Relaxed structures: InSe

The crystal structure of InSe was changed from P63/mmc to C2/m or P-6m2. The composition was held, and the atoms and the lattice relaxed within each structure's symmetry.

InSe (P63/mmc), relaxed in PBE+D3 (VASP):
{"group": "P6_3/mmc", "cell": {"a": 4.062, "c": 16.859}, "sites": [["In", "4f", "1/3", "2/3", 0.1671], ["Se", "4f", "1/3", "2/3", 0.5918]]}

InSe (C2/m), relaxed in PBE+D3 (VASP) (doubtful: it relaxed to a cell whose proportions differ from the given one's by over 8%):
{"group": "C2/m", "cell": {"a": 11.694, "b": 4.128, "c": 4.886, "beta": 110.12}, "sites": [["In", "4i", 0.1123, 0, 0.9559], ["Se", "4i", 0.1586, 0.5, 0.653]]}

InSe (P-6m2), relaxed in PBE+D3 (VASP):
{"group": "P-6m2", "cell": {"a": 4.065, "c": 16.762}, "sites": [["In", "2g", 0, 0, 0.4166], ["In", "2h", "1/3", "2/3", 0.0834], ["Se", "2h", "1/3", "2/3", 0.341], ["Se", "2i", "2/3", "1/3", 0.159]]}

InSe (P-6m2), relaxed in optB88-vdW (CP2K):
{"group": "P-6m2", "cell": {"a": 4.1, "c": 16.932}, "sites": [["In", "2g", 0, 0, 0.4163], ["In", "2h", "1/3", "2/3", 0.0837], ["Se", "2h", "1/3", "2/3", 0.34], ["Se", "2i", "2/3", "1/3", 0.1601]]}
